Relaxed structures: KCdCl3

In KCdCl3, every Cd atom was replaced by Hg or Pb. Each began in the structure of KCdCl3, and the atoms and the lattice relaxed within its symmetry.

KCdCl3 (Pm-3m), relaxed in vdW-DF-cx (SIESTA):
{"group": "Pm-3m", "cell": {"a": 5.149}, "sites": [["Cd", "1b", 0.5, 0.5, 0.5], ["Cl", "3c", 0, 0.5, 0.5], ["K", "1a", 0, 0, 0]]}

KHgCl3 (Pm-3m), unstable to distortion according to a learned potential, relaxed in vdW-DF-cx (SIESTA):
{"group": "Pm-3m", "cell": {"a": 5.203}, "sites": [["Cl", "3c", 0, 0.5, 0.5], ["Hg", "1b", 0.5, 0.5, 0.5], ["K", "1a", 0, 0, 0]]}

KPbCl3 (Pm-3m), unstable to distortion according to a learned potential, relaxed in vdW-DF-cx (SIESTA):
{"group": "Pm-3m", "cell": {"a": 5.575}, "sites": [["Cl", "3c", 0, 0.5, 0.5], ["K", "1a", 0, 0, 0], ["Pb", "1b", 0.5, 0.5, 0.5]]}

KHgCl3 (Pm-3m), held on the lattice of KCdCl3, relaxed in PBEsol (VASP):
{"group": "Pm-3m", "cell": {"a": 5.158}, "sites": [["Cl", "3c", 0, 0.5, 0.5], ["Hg", "1b", 0.5, 0.5, 0.5], ["K", "1a", 0, 0, 0]]}

KHgCl3 (Pm-3m), held on the lattice of KCdCl3, relaxed in vdW-DF-cx (SIESTA):
{"group": "Pm-3m", "cell": {"a": 5.149}, "sites": [["Cl", "3c", 0, 0.5, 0.5], ["Hg", "1b", 0.5, 0.5, 0.5], ["K", "1a", 0, 0, 0]]}
